Relaxed structures: WPtAl

One point defect at a time was put into WPtAl: Al vacancy (next to 4 Al, 4 Pt and 4 W); W vacancy (next to 6 Al, 4 Pt and 2 W); C interstitial. The perfect cell has 24 atoms. Its lattice was held, and the atoms relaxed.

WPtAl (I-4m2), relaxed in r2SCAN:
{"group": "I-4m2", "cell": {"a": 4.081, "c": 21.972}, "sites": [["Al", "4f", 0, 0.5, 0.0006], ["Al", "4f", 0, 0.5, 0.1685], ["Pt", "4e", 0, 0, 0.2617], ["Pt", "4e", 0, 0, 0.4247], ["W", "4e", 0, 0, 0.0859], ["W", "4f", 0, 0.5, 0.6591]]}

WPtAl (I-4m2), relaxed in PBEsol:
{"group": "I-4m2", "cell": {"a": 4.046, "c": 22.084}, "sites": [["Al", "4f", 0, 0.5, 0.0006], ["Al", "4f", 0, 0.5, 0.1691], ["Pt", "4e", 0, 0, 0.2601], ["Pt", "4e", 0, 0, 0.424], ["W", "4e", 0, 0, 0.0861], ["W", "4f", 0, 0.5, 0.6595]]}

A neutral Al vacancy (next to 4 Al, 4 Pt and 4 W) in WPtAl (I-4m2), 24-atom cell, relaxed in r2SCAN:
23
Lattice="4.0814 4.0814 0 4.0814 -4.0814 0 -2.0407 -2.0407 -10.9862" pbc="T T T"
Al 0 -2.041 -10.976
Al 4.081 -2.041 -10.982
Pt 4.062 -4.08 -9.366
Pt 4.101 -0.001 -9.366
W 2.037 -1.921 -9.14
W 2.044 1.921 -9.14
W 2.041 -4.081 -7.61
W 2.041 0 -7.448
Al 0 -2.041 -7.29
Al 4.081 -2.041 -7.306
Pt 4.03 -4.091 -5.774
Pt 4.133 0.009 -5.774
Pt 2.101 -2.041 -5.211
Pt 6.062 -2.041 -5.211
Al 4.081 2.041 -3.779
Al 4.081 -2.041 -3.53
W 2.041 0 -3.49
W 6.122 0 -3.462
W 0.011 -0.164 -1.84
W 4.07 0.164 -1.84
Pt 2.142 -2.043 -1.638
Pt 6.021 -2.038 -1.638
Al 4.081 -2.041 -0.01

A neutral Al vacancy (next to 4 Al, 4 Pt and 4 W) in WPtAl (I-4m2), 24-atom cell, relaxed in PBEsol:
23
Lattice="4.0458 4.0458 0 4.0458 -4.0458 0 -2.0229 -2.0229 -11.0421" pbc="T T T"
Al 0 -2.023 -11.03
Al 4.046 -2.023 -11.036
Pt 4.026 -4.044 -9.398
Pt 4.066 -0.002 -9.398
W 2.019 -1.904 -9.18
W 2.026 1.904 -9.18
W 2.023 -4.046 -7.63
W 2.023 0 -7.478
Al 0 -2.023 -7.314
Al 4.046 -2.023 -7.331
Pt 3.999 -4.053 -5.765
Pt 4.092 0.008 -5.765
Pt 2.077 -2.024 -5.276
Pt 6.015 -2.022 -5.276
Al 4.046 2.023 -3.805
Al 4.046 -2.023 -3.576
W 2.023 0 -3.518
W 6.069 0 -3.49
W 0.011 -0.162 -1.854
W 4.035 0.162 -1.854
Pt 2.124 -2.024 -1.664
Pt 5.968 -2.021 -1.664
Al 4.046 -2.023 -0.01

A neutral W vacancy (next to 6 Al, 4 Pt and 2 W) in WPtAl (I-4m2), 24-atom cell, relaxed in r2SCAN:
23
Lattice="4.0814 4.0814 0 4.0814 -4.0814 0 -2.0407 -2.0407 -10.9862" pbc="T T T"
Pt 4.081 0 -9.498
Pt 0 0 -9.257
W 2.041 -2.041 -9.09
W 2.041 2.041 -9.142
W 1.954 -4.127 -7.517
W 2.128 0.046 -7.517
Al -0.004 -2.046 -7.248
Al 4.085 -2.035 -7.248
Pt 0 0 -5.834
Pt 4.081 0 -5.541
Pt 2.041 -2.041 -5.328
Pt 2.041 2.041 -5.121
W 1.685 -0.069 -3.607
W 6.478 0.069 -3.607
Al 4.066 -1.72 -3.455
Al 4.097 1.72 -3.455
W 0 0 -1.77
Pt 2.041 2.041 -1.823
Pt 2.041 -2.041 -1.642
Al 4.134 -1.974 -0.061
Al 6.051 -0.055 -0.075
Al 2.112 0.055 -0.075
Al 4.028 1.974 -0.061

A neutral W vacancy (next to 6 Al, 4 Pt and 2 W) in WPtAl (I-4m2), 24-atom cell, relaxed in PBEsol:
23
Lattice="4.0458 4.0458 0 4.0458 -4.0458 0 -2.0229 -2.0229 -11.0421" pbc="T T T"
Pt 4.046 0 -9.51
Pt 0 0 -9.309
W 2.023 2.023 -9.179
W 2.023 -2.023 -9.137
W 1.95 -4.081 -7.538
W 2.096 0.035 -7.538
Al -0.004 -2.029 -7.279
Al 4.05 -2.017 -7.279
Pt 0 0 -5.82
Pt 4.046 0 -5.529
Pt 2.023 -2.023 -5.373
Pt 2.023 2.023 -5.23
W 1.688 -0.048 -3.621
W 6.403 0.048 -3.621
Al 4.039 -1.721 -3.49
Al 4.052 1.721 -3.49
W 0 0 -1.784
Pt 2.023 2.023 -1.823
Pt 2.023 -2.023 -1.696
Al 4.086 -1.959 -0.066
Al 2.086 0.043 -0.072
Al 6.006 -0.043 -0.072
Al 4.005 1.959 -0.066

A neutral C interstitial in WPtAl (I-4m2), 24-atom cell, relaxed in r2SCAN:
25
Lattice="4.0814 4.0814 0 4.0814 -4.0814 0 -2.0407 -2.0407 -10.9862" pbc="T T T"
Al 1.959 -4.095 -10.962
Al 1.959 0.014 -10.962
Al -0.113 -2.042 -10.94
Al 4.031 -2.04 -10.94
Pt 4 -4.081 -9.322
Pt 4 0 -9.333
W 1.959 -2.041 -9.118
W 6.04 -2.041 -9.097
W 1.953 -4.066 -7.49
W 1.965 -0.016 -7.49
Al 3.999 -2.065 -7.32
Al -0.081 -2.016 -7.32
Pt 4 0 -5.846
Pt 4 -4.081 -5.737
Pt 1.959 -2.041 -5.226
Pt 6.04 -2.041 -5.246
C 4 0 -3.763
Al 4.001 -2.124 -3.664
Al 3.998 2.124 -3.664
W 1.949 0.003 -3.542
W 6.05 -0.003 -3.542
W 4 -4.081 -1.804
Pt 1.959 -2.041 -1.655
Pt 6.04 -2.041 -1.65
W 4 0 -1.678

A neutral C interstitial in WPtAl (I-4m2), 24-atom cell, relaxed in PBEsol:
25
Lattice="4.0458 4.0458 0 4.0458 -4.0458 0 -2.0229 -2.0229 -11.0421" pbc="T T T"
Al 1.944 -4.058 -11.02
Al -0.109 -2.021 -10.996
Al 3.993 -2.024 -10.996
Al 1.94 0.012 -11.02
Pt 3.965 0 -9.367
Pt 3.965 -4.046 -9.347
W 1.942 -2.023 -9.16
W 5.988 -2.023 -9.143
W 1.932 -4.033 -7.52
W 1.952 -0.013 -7.52
Al -0.08 -2 -7.344
Al 3.964 -2.046 -7.344
Pt 3.965 0 -5.835
Pt 3.965 -4.046 -5.742
Pt 1.942 -2.023 -5.289
Pt 5.988 -2.023 -5.309
C 3.965 0 -3.761
Al 3.967 -2.103 -3.693
Al 3.962 2.103 -3.693
W 1.919 0.001 -3.574
W 6.011 -0.001 -3.574
W 3.965 -4.046 -1.819
Pt 1.942 -2.023 -1.679
Pt 5.988 -2.023 -1.681
W 3.965 0 -1.686
